Relaxed structures: PtAg15

One point defect at a time was put into PtAg15: Ag vacancy (site 1 of 5); Ag interstitial. The perfect cell has 32 atoms. Its lattice was held, and the atoms relaxed.

A neutral Ag vacancy (site 1 of 5) in PtAg15 (P-6m2), 32-atom cell, relaxed in r2SCAN:
{"group": "P-6m2", "cell": {"a": 5.786, "c": 18.945}, "sites": [["Ag", "1b", 0, 0, 0.5], ["Ag", "2h", "1/3", "2/3", 0.1227], ["Ag", "2h", "1/3", "2/3", 0.3755], ["Ag", "3j", 0.501, 0.002, 0], ["Ag", "3k", 0.501, 0.0019, 0.5], ["Ag", "6n", 0.0016, 0.5008, 0.2492], ["Ag", "6n", 0.3301, 0.1651, 0.124], ["Ag", "6n", 0.3309, 0.1654, 0.3732], ["Pt", "2g", 0, 0, 0.2481]]}

A neutral Ag vacancy (site 1 of 5) in PtAg15 (P-6m2), 32-atom cell, relaxed in PBEsol:
{"group": "P-6m2", "cell": {"a": 5.711, "c": 18.763}, "sites": [["Ag", "1b", 0, 0, 0.5], ["Ag", "2h", "1/3", "2/3", 0.1231], ["Ag", "2h", "1/3", "2/3", 0.3753], ["Ag", "3j", 0.5008, 0.0016, 0], ["Ag", "3k", 0.5008, 0.0015, 0.5], ["Ag", "6n", 0.0012, 0.5006, 0.2491], ["Ag", "6n", 0.3305, 0.1652, 0.1239], ["Ag", "6n", 0.3312, 0.1656, 0.3734], ["Pt", "2g", 0, 0, 0.2482]]}

A neutral Ag vacancy (site 1 of 5) in PtAg15 (P-6m2), 32-atom cell, relaxed in r2SCAN+SOC:
{"group": "P-6m2", "cell": {"a": 5.783, "c": 18.937}, "sites": [["Ag", "1b", 0, 0, 0.5], ["Ag", "2h", "1/3", "2/3", 0.1226], ["Ag", "2h", "1/3", "2/3", 0.3755], ["Ag", "3j", 0.501, 0.0021, 0], ["Ag", "3k", 0.501, 0.002, 0.5], ["Ag", "6n", 0.0016, 0.5008, 0.2491], ["Ag", "6n", 0.33, 0.165, 0.1241], ["Ag", "6n", 0.3308, 0.1654, 0.3731], ["Pt", "2g", 0, 0, 0.2481]]}

A neutral Ag interstitial in PtAg15 (P-6m2), 32-atom cell, relaxed in r2SCAN:
{"group": "P3m1", "cell": {"a": 5.786, "c": 18.945}, "sites": [["Ag", "1a", 0, 0, 0.2658], ["Ag", "1a", 0, 0, 0.7531], ["Ag", "1b", "1/3", "2/3", 0.102], ["Ag", "1b", "1/3", "2/3", 0.3576], ["Ag", "1b", "1/3", "2/3", 0.6353], ["Ag", "1b", "1/3", "2/3", 0.8716], ["Ag", "1c", "2/3", "1/3", 0.3124], ["Ag", "3d", 0.0073, 0.5036, 0.515], ["Ag", "3d", 0.0254, 0.5127, 0.2207], ["Ag", "3d", 0.3078, 0.1539, 0.4041], ["Ag", "3d", 0.3253, 0.1626, 0.1102], ["Ag", "3d", 0.3306, 0.1653, 0.8721], ["Ag", "3d", 0.3366, 0.1683, 0.6354], ["Ag", "3d", 0.5003, 0.0007, 0.7538], ["Ag", "3d", 0.5019, 0.0039, 0.9896], ["Pt", "1a", 0, 0, 0.5223], ["Pt", "1a", 0, 0, 0.9908]]}

A neutral Ag interstitial in PtAg15 (P-6m2), 32-atom cell, relaxed in PBEsol:
{"group": "P3m1", "cell": {"a": 5.711, "c": 18.763}, "sites": [["Ag", "1a", 0, 0, 0.266], ["Ag", "1a", 0, 0, 0.7532], ["Ag", "1b", "1/3", "2/3", 0.102], ["Ag", "1b", "1/3", "2/3", 0.358], ["Ag", "1b", "1/3", "2/3", 0.6352], ["Ag", "1b", "1/3", "2/3", 0.8717], ["Ag", "1c", "2/3", "1/3", 0.3123], ["Ag", "3d", 0.0068, 0.5034, 0.5151], ["Ag", "3d", 0.025, 0.5125, 0.2206], ["Ag", "3d", 0.3084, 0.1542, 0.4041], ["Ag", "3d", 0.3256, 0.1628, 0.1101], ["Ag", "3d", 0.3309, 0.1655, 0.8719], ["Ag", "3d", 0.3366, 0.1683, 0.6355], ["Ag", "3d", 0.5001, 0.0003, 0.7538], ["Ag", "3d", 0.502, 0.004, 0.9896], ["Pt", "1a", 0, 0, 0.5224], ["Pt", "1a", 0, 0, 0.9906]]}

A neutral Ag interstitial in PtAg15 (P-6m2), 32-atom cell, relaxed in r2SCAN+SOC:
{"group": "P3m1", "cell": {"a": 5.783, "c": 18.937}, "sites": [["Ag", "1a", 0, 0, 0.2658], ["Ag", "1a", 0, 0, 0.7531], ["Ag", "1b", "1/3", "2/3", 0.102], ["Ag", "1b", "1/3", "2/3", 0.3575], ["Ag", "1b", "1/3", "2/3", 0.6354], ["Ag", "1b", "1/3", "2/3", 0.8715], ["Ag", "1c", "2/3", "1/3", 0.3125], ["Ag", "3d", 0.0073, 0.5037, 0.515], ["Ag", "3d", 0.0254, 0.5127, 0.2207], ["Ag", "3d", 0.3078, 0.1539, 0.4041], ["Ag", "3d", 0.3252, 0.1626, 0.1101], ["Ag", "3d", 0.3305, 0.1652, 0.8721], ["Ag", "3d", 0.3365, 0.1682, 0.6353], ["Ag", "3d", 0.5004, 0.0008, 0.7538], ["Ag", "3d", 0.5019, 0.0038, 0.9896], ["Pt", "1a", 0, 0, 0.5223], ["Pt", "1a", 0, 0, 0.9908]]}
